Computed properties of LaYZn2As2O2 (P4mm)

This crystal was modelled from LaZnAsO (P4/nmm) by making a 1 + 1 superlattice of La and Y (100) planes.

Method
The geometry is from r2SCAN (VASP, 520 eV cutoff) under symmetry constraints. Single-point runs followed with the hybrid HSE06 (VASP). Values from PBEsol (VASP) and LDA+U (Quantum ESPRESSO; U = 6.5 eV on Zn 3d with atomic projectors) follow a separate relaxation.

Computing times, on virtual CPUs of a shared Intel Xeon server
Method | k-points | One run
r2SCAN (VASP) | 7×7×3 | not given
PBEsol (VASP) | 7×7×3 | not given
LDA+U (Quantum ESPRESSO) | 7×7×3 | 3.4 min on 2 CPUs
r2SCAN+rVV10 (VASP) | 7×7×3 | not given
TASK (VASP) | 7×7×3 | not given
HSE06 (VASP) | 4×4×2 | not given
DD-r2SCANH (VASP) | 4×4×2 | not given
One run is the wall time to compute the 8-atom cell from scratch, at fixed geometry with those k-points, plus any analysis of its bands, orbitals and charges, which differs between methods. One run of DD-r2SCANH (VASP) leaves out the run for its permittivity.

Optical values are for the mean permittivity over polarisations, from direct transitions, broadened by 0.1 eV or more, and lack excitons, local fields and phonons. They have a k-mesh of their own (12×12×6), which can leave them a few per cent off. For HSE06 they come from the transitions of r2SCAN, all moved by the difference between the direct gaps, which can jump by a few tenths of an eV where that gap changes its k-point or its bands. The onset of absorption is not the band gap. In tests on known crystals, it was typically 23% too low in PBEsol and 8% too low in r2SCAN, but 9% too high with the hybrid HSE06. In tests on transparent crystals, the index at 589 nm was typically 11% too high in PBEsol and 6% too high in r2SCAN, and 3 or 4% off with the hybrid HSE06.

Structure
The crystal is tetragonal (P4mm). Its primitive cell in extended XYZ format, in Å:
8
Lattice="-4.0155 0 0 0 0 -4.0155 0 -9.0008 0" pbc="T T T"
O 0 -4.421 0
O -2.008 -4.421 -2.008
Zn 0 -0.022 0
Zn -2.008 -0.022 -2.008
As 0 -7.448 -2.008
As -2.008 -1.588 0
Y 0 -3.392 -2.008
La -2.008 -5.69 0

La has 4 O at 2.38 Å; Y has 4 O at 2.26 Å.

Properties
Property | r2SCAN | HSE06 | PBEsol | LDA+U
Band gap (eV) | 1.15 | 1.62 | 0.72 | 0.69
Formation energy (eV/atom) | −2.084 | n/a | −1.893 | n/a
Volume per atom (Å³) | 18.14 | n/a | 17.57 | 17.07
Onset of strong absorption (10 per μm), in eV | 2.62 | 3.06 | 2.23 | n/a
Reflectance at 589 nm (%) | 31.3 | 28.1 | 38.7 | n/a
Refractive index at 589 nm | 3.54 | 3.26 | 4.27 | n/a

In r2SCAN the gap is direct; the valence edge is mainly As p; the conduction edge is mainly Zn s. PBEsol in the program GPAW has no result, as it didn't converge within the allowed steps. LDA in the program GPAW has no result, as it didn't converge within the allowed steps.

Stability
At 0 K, the machine-learned potential SevenNet-l3i5 finds almost no stiffness against one strain.